Relaxed structures: AuLi7O4

Hydrostatic pressure was applied to AuLi7O4. The atoms and the lattice relaxed at each pressure.

AuLi7O4 (R-3m), at 4 GPa, relaxed in PBE (VASP):
{"group": "R-3m", "cell": {"a": 5.936, "c": 14.191}, "sites": [["Au", "3b", 0, 0, 0.5], ["Li", "3a", 0, 0, 0], ["Li", "9d", 0, 0.5, 0.5], ["Li", "9e", 0, 0.5, 0], ["O", "6c", 0, 0, 0.124], ["O", "6c", 0, 0, 0.3574]]}

AuLi7O4 (R-3m), at 8 GPa, relaxed in PBE (VASP):
{"group": "R-3m", "cell": {"a": 5.85, "c": 13.837}, "sites": [["Au", "3b", 0, 0, 0.5], ["Li", "3a", 0, 0, 0], ["Li", "9d", 0, 0.5, 0.5], ["Li", "9e", 0, 0.5, 0], ["O", "6c", 0, 0, 0.1248], ["O", "6c", 0, 0, 0.3544]]}

AuLi7O4 (R-3m), at 16 GPa, relaxed in PBE (VASP):
{"group": "R-3m", "cell": {"a": 5.723, "c": 13.261}, "sites": [["Au", "3b", 0, 0, 0.5], ["Li", "3a", 0, 0, 0], ["Li", "9d", 0, 0.5, 0.5], ["Li", "9e", 0, 0.5, 0], ["O", "6c", 0, 0, 0.1264], ["O", "6c", 0, 0, 0.3491]]}
